Relaxed structures: La2BiO2

One point defect at a time was put into La2BiO2: O vacancy; Bi vacancy. The perfect cell has 25 atoms. Its lattice was held, and the atoms relaxed.

A neutral O vacancy in La2BiO2 (I4/mmm), 25-atom cell, relaxed in r2SCAN (VASP):
{"group": "I-4", "cell": {"a": 9.108, "c": 14.229}, "sites": [["Bi", "2a", 0, 0, 0], ["Bi", "8g", 0.0867, 0.3035, 0.499], ["La", "4e", 0, 0, 0.3356], ["La", "8g", 0.1077, 0.2813, 0.1508], ["La", "8g", 0.1088, 0.3025, 0.8367], ["O", "2d", 0, 0.5, 0.75], ["O", "8g", 0.0921, 0.8031, 0.754], ["O", "8g", 0.0958, 0.7795, 0.2502]]}

A neutral O vacancy in La2BiO2 (I4/mmm), 25-atom cell, relaxed in PBEsol (VASP):
{"group": "I-4", "cell": {"a": 9.012, "c": 14.057}, "sites": [["Bi", "2a", 0, 0, 0], ["Bi", "8g", 0.0893, 0.3032, 0.4992], ["La", "4e", 0, 0, 0.3364], ["La", "8g", 0.1063, 0.3015, 0.837], ["La", "8g", 0.1063, 0.2853, 0.1533], ["O", "2d", 0, 0.5, 0.75], ["O", "8g", 0.0945, 0.8024, 0.7529], ["O", "8g", 0.0966, 0.7846, 0.2505]]}
